Relaxed structures: Ba2AgAu4Sb3

In Ba2AgAu4Sb3, one Au atom in 12 (site 3 of 3) was replaced by Mg, Zn or Pt. All runs used one cell of 30 atoms, in which the atoms and the lattice relaxed.

Ba2AgAu4Sb3 (C222), relaxed in r2SCAN:
{"group": "C222", "cell": {"a": 6.833, "b": 6.871, "c": 11.093}, "sites": [["Ag", "2a", 0, 0, 0], ["Au", "2c", 0, 0.5, 0.5], ["Au", "2d", 0, 0, 0.5], ["Au", "4k", 0.25, 0.25, 0.1242], ["Ba", "4k", 0.25, 0.25, 0.745], ["Sb", "2b", 0, 0.5, 0], ["Sb", "4k", 0.25, 0.25, 0.3693]]}

Ba2AgAu4Sb3 (C222), relaxed in PBEsol:
{"group": "C222", "cell": {"a": 6.743, "b": 6.773, "c": 11.002}, "sites": [["Ag", "2a", 0, 0, 0], ["Au", "2c", 0, 0.5, 0.5], ["Au", "2d", 0, 0, 0.5], ["Au", "4k", 0.25, 0.25, 0.1247], ["Ba", "4k", 0.25, 0.25, 0.747], ["Sb", "2b", 0, 0.5, 0], ["Sb", "4k", 0.25, 0.25, 0.3691]]}

Ba2AgAu4Sb3 (C222), relaxed in HSE06:
{"group": "C222", "cell": {"a": 6.785, "b": 6.815, "c": 11.241}, "sites": [["Ag", "2a", 0, 0, 0], ["Au", "2c", 0, 0.5, 0.5], ["Au", "2d", 0, 0, 0.5], ["Au", "4k", 0.25, 0.25, 0.1273], ["Ba", "4k", 0.25, 0.25, 0.7445], ["Sb", "2b", 0, 0.5, 0], ["Sb", "4k", 0.25, 0.25, 0.3686]]}

Mg substituting for Au (site 3 of 3) in Ba2AgAu4Sb3 (C222), 1 in 12, relaxed in r2SCAN:
30
Lattice="4.9087 4.8754 0 -4.8574 9.699 0 0 0 11.0542" pbc="T T T"
Ag 4.861 4.832 0.006
Ag 0.065 4.902 0.006
Sb -2.42 7.279 0.026
Sb 2.33 7.269 0.004
Sb -2.262 12.163 0.004
Au -2.401 4.836 1.324
Au -2.439 9.721 1.324
Au 2.463 4.867 1.453
Ba 0.009 2.429 2.837
Ba 0.039 7.288 2.865
Ba 0.03 12.144 2.865
Sb -2.397 9.692 4.051
Sb 2.465 9.74 4.051
Sb 2.463 4.867 4.157
Au 0.047 0.064 5.495
Au 2.383 2.387 5.516
Au -0.03 4.794 5.495
Au -2.42 7.279 5.523
Au 2.542 7.347 5.516
Au 0.034 9.716 5.528
Sb 0.045 7.263 6.909
Sb 0.023 12.17 6.909
Sb 0.009 2.429 7.071
Ba 2.463 4.867 8.175
Ba -2.369 9.675 8.219
Ba 2.437 9.758 8.219
Au -0.075 7.291 9.615
Au 0.144 12.141 9.615
Mg 0.009 2.429 9.878
Ag 0.034 9.716 11.049

Mg substituting for Au (site 3 of 3) in Ba2AgAu4Sb3 (C222), 1 in 12, relaxed in PBEsol:
30
Lattice="4.839 4.7909 0 -4.8023 9.5449 0 0 0 10.9864" pbc="T T T"
Ag 0.043 4.842 0.022
Sb -2.395 7.162 0.022
Sb 2.257 7.155 0.001
Sb -2.209 11.96 0.001
Ag 0.006 14.272 0.022
Au -2.383 4.76 1.335
Au -2.407 9.564 1.335
Au 2.426 4.785 1.426
Ba 0.006 2.389 2.783
Ba 0.026 7.171 2.835
Ba 0.023 11.944 2.835
Sb -2.377 9.541 4.028
Sb 2.425 9.573 4.028
Sb 2.426 4.785 4.109
Au 0.035 0.088 5.467
Au 2.323 2.36 5.492
Au -0.022 4.691 5.467
Au -2.395 7.162 5.484
Au 2.528 7.209 5.492
Au 0.024 9.557 5.477
Sb 0.047 7.134 6.846
Sb 0.002 11.981 6.846
Sb 0.006 2.389 7.053
Ba 2.426 4.785 8.178
Ba -2.344 9.522 8.185
Ba 2.392 9.593 8.185
Au -0.09 7.174 9.521
Au 0.139 11.94 9.521
Mg 0.006 2.389 9.846
Ag 0.024 9.557 10.978

Mg substituting for Au (site 3 of 3) in Ba2AgAu4Sb3 (C222), 1 in 12, relaxed in HSE06:
30
Lattice="4.8703 4.84 0 -4.8183 9.6275 0 0 0 11.2068" pbc="T T T"
Ag 4.813 4.786 0.011
Ag 0.075 4.876 0.011
Sb -2.401 7.225 0.014
Sb 2.32 7.214 0.013
Sb -2.25 12.076 0.013
Au -2.378 4.805 1.371
Au -2.423 9.645 1.371
Au 2.444 4.831 1.517
Ba 0.009 2.411 2.881
Ba 0.036 7.236 2.906
Ba 0.034 12.054 2.906
Sb -2.379 9.62 4.093
Sb 2.448 9.67 4.093
Sb 2.444 4.831 4.214
Au 0.054 0.063 5.583
Au 2.368 2.364 5.596
Au -0.037 4.76 5.583
Au -2.401 7.225 5.592
Au 2.52 7.299 5.596
Au 0.035 9.645 5.596
Sb 0.045 7.213 7.015
Sb 0.025 12.077 7.015
Sb 0.009 2.411 7.176
Ba 2.444 4.831 8.268
Ba -2.35 9.603 8.322
Ba 2.419 9.688 8.322
Au -0.064 7.235 9.715
Au 0.133 12.055 9.715
Mg 0.009 2.411 9.983
Ag 0.035 9.645 11.2

Zn substituting for Au (site 3 of 3) in Ba2AgAu4Sb3 (C222), 1 in 12, relaxed in r2SCAN:
30
Lattice="4.8631 4.8756 0 -4.8187 9.7069 0 0 0 11.0114" pbc="T T T"
Sb -2.402 7.284 0.022
Au -2.384 4.853 1.341
Au -2.42 9.715 1.341
Au 2.439 4.868 1.378
Ba 0.035 7.29 2.792
Ba 0.024 12.153 2.792
Ba 0.007 2.43 2.883
Sb 2.439 4.868 4.099
Sb -2.387 9.705 4.063
Sb 2.446 9.738 4.063
Au -0.005 4.886 5.501
Au -2.402 7.284 5.505
Au 2.426 7.324 5.516
Au -4.799 9.682 5.501
Au 0.03 9.722 5.518
Au -2.367 12.119 5.516
Sb 0.007 2.43 6.967
Sb 0.017 7.292 6.979
Sb 0.042 12.152 6.979
Ba 2.439 4.868 8.17
Ba -2.377 9.694 8.211
Ba 2.436 9.749 8.211
Zn 0.007 2.43 9.608
Au 0.031 7.23 9.713
Au 0.028 12.213 9.713
Ag -0.021 0.146 10.917
Ag 0.036 4.715 10.917
Sb 2.373 2.444 10.995
Sb 2.505 7.292 10.995
Ag 0.03 9.722 10.986

Zn substituting for Au (site 3 of 3) in Ba2AgAu4Sb3 (C222), 1 in 12, relaxed in PBEsol:
30
Lattice="4.791 4.7996 0 -4.7589 9.5672 0 0 0 10.927" pbc="T T T"
Sb -2.374 7.178 0.022
Au -2.357 4.783 1.346
Au -2.391 9.573 1.346
Au 2.401 4.794 1.352
Ba 0.025 7.184 2.739
Ba 0.017 11.972 2.739
Ba 0.005 2.394 2.858
Sb 2.401 4.794 4.045
Sb -2.363 9.566 4.035
Sb 2.405 9.589 4.035
Au 0.002 4.838 5.464
Au -2.374 7.178 5.469
Au 2.355 7.2 5.472
Au 0.021 9.578 5.481
Au -2.312 11.956 5.472
Au 0.041 14.318 5.464
Sb 0.005 2.394 6.861
Sb -0.001 7.192 6.951
Sb 0.044 11.963 6.951
Ba 2.401 4.794 8.136
Ba -2.355 9.56 8.172
Ba 2.397 9.596 8.172
Zn 0.005 2.394 9.478
Au 0.036 7.109 9.654
Au 0.007 12.047 9.654
Ag -0.012 0.169 10.836
Ag 0.023 4.62 10.836
Sb 2.321 2.4 10.908
Sb 2.481 7.188 10.908
Ag 0.021 9.578 10.902

Zn substituting for Au (site 3 of 3) in Ba2AgAu4Sb3 (C222), 1 in 12, relaxed in HSE06:
30
Lattice="4.8283 4.8397 0 -4.7958 9.6469 0 0 0 11.1478" pbc="T T T"
Sb -2.392 7.238 0.019
Au -2.376 4.826 1.394
Au 2.42 4.834 1.42
Au -2.409 9.65 1.394
Ba 0.022 7.245 2.832
Ba 0.021 12.071 2.832
Ba 0.005 2.414 2.924
Sb 2.42 4.834 4.134
Sb -2.381 9.647 4.108
Sb 2.424 9.668 4.108
Au -0.006 4.86 5.57
Au -2.392 7.238 5.573
Au 2.397 7.268 5.584
Au -4.779 9.616 5.57
Au 0.022 9.658 5.585
Au -2.354 12.047 5.584
Sb 0.005 2.414 7.047
Sb 0.009 7.245 7.075
Sb 0.034 12.07 7.075
Ba 2.42 4.834 8.263
Ba -2.367 9.63 8.3
Ba 2.41 9.685 8.3
Zn 0.005 2.414 9.694
Au 0.024 7.181 9.803
Au 0.019 12.135 9.803
Ag -0.016 0.141 11.069
Sb 2.357 2.424 11.132
Ag 0.027 4.688 11.069
Sb 2.482 7.245 11.132
Ag 0.022 9.658 11.121

Pt substituting for Au (site 3 of 3) in Ba2AgAu4Sb3 (C222), 1 in 12, relaxed in r2SCAN:
30
Lattice="4.8068 4.8375 0 -4.8278 9.696 0 0 0 11.0735" pbc="T T T"
Au -2.405 4.838 1.366
Au 2.4 4.841 1.376
Au -2.429 9.702 1.366
Ba -0.004 2.422 2.753
Ba 0.006 7.263 2.82
Ba -0.034 12.115 2.82
Sb -2.398 4.846 4.084
Sb 2.4 4.841 4.104
Sb -2.436 9.694 4.084
Au -2.417 7.27 5.516
Au -0.014 9.689 5.513
Au -0.003 0.111 5.573
Au 2.285 2.412 5.562
Au -0.004 4.734 5.573
Au 2.515 7.27 5.562
Sb 0.028 7.246 6.934
Sb -0.056 12.132 6.934
Sb -0.004 2.422 7.196
Ba 2.4 4.841 8.285
Ba -2.415 4.868 8.255
Ba -2.419 9.673 8.255
Au 0.003 7.299 9.65
Au -0.031 12.079 9.65
Pt -0.004 2.422 9.819
Sb 2.363 2.42 11.041
Ag 0.001 4.883 11.027
Sb 2.437 7.262 11.041
Ag -0.029 14.495 11.027
Sb -2.417 7.27 11.066
Ag -0.014 9.689 11.07

Pt substituting for Au (site 3 of 3) in Ba2AgAu4Sb3 (C222), 1 in 12, relaxed in PBEsol:
30
Lattice="4.7458 4.7727 0 -4.7546 9.5541 0 0 0 10.9953" pbc="T T T"
Au -2.366 4.771 1.359
Au 2.371 4.774 1.387
Au -2.392 9.559 1.359
Ba -0.001 2.388 2.71
Ba 0.011 7.161 2.786
Ba -0.023 11.942 2.786
Sb -2.365 4.779 4.047
Sb -2.393 9.551 4.047
Sb 2.371 4.774 4.084
Au 0.006 0.118 5.533
Au 2.241 2.37 5.516
Au -0.009 4.657 5.533
Au -2.379 7.165 5.482
Au 2.501 7.178 5.516
Au -0.006 9.551 5.475
Sb 0.042 7.136 6.875
Sb -0.054 11.966 6.875
Sb -0.001 2.388 7.163
Ba -2.379 4.797 8.215
Ba 2.371 4.774 8.243
Ba -2.378 9.533 8.215
Au 0.002 7.202 9.562
Au -0.014 11.901 9.562
Pt -0.001 2.388 9.764
Sb 2.352 2.391 10.969
Ag 0.011 4.827 10.954
Sb -2.379 7.165 10.982
Sb 2.391 7.157 10.969
Ag -0.006 9.551 10.994
Ag -0.023 14.275 10.954

Pt substituting for Au (site 3 of 3) in Ba2AgAu4Sb3 (C222), 1 in 12, relaxed in HSE06:
30
Lattice="4.7788 4.8081 0 -4.7858 9.6232 0 0 0 11.1958" pbc="T T T"
Ag -0.005 9.621 0.001
Au -2.379 4.799 1.403
Au 2.388 4.809 1.431
Au -2.409 9.634 1.403
Ba -0.001 2.405 2.775
Ba 0.013 7.211 2.859
Ba -0.022 12.03 2.859
Sb -2.375 4.81 4.116
Sb -2.413 9.624 4.116
Sb 2.388 4.809 4.151
Au 0.001 0.113 5.639
Au 2.267 2.391 5.624
Au -0.003 4.698 5.639
Au -2.394 7.217 5.571
Au 2.509 7.228 5.624
Au -0.005 9.621 5.568
Sb 0.034 7.197 7.016
Sb -0.043 12.045 7.016
Sb -0.001 2.405 7.289
Ba -2.39 4.827 8.35
Ba -2.398 9.606 8.35
Ba 2.388 4.809 8.375
Au 0.008 7.255 9.721
Au -0.017 11.987 9.721
Pt -0.001 2.405 9.911
Ag 0.014 4.859 11.146
Ag -0.024 14.383 11.146
Sb 2.355 2.411 11.163
Sb -2.394 7.217 11.187
Sb 2.421 7.207 11.163
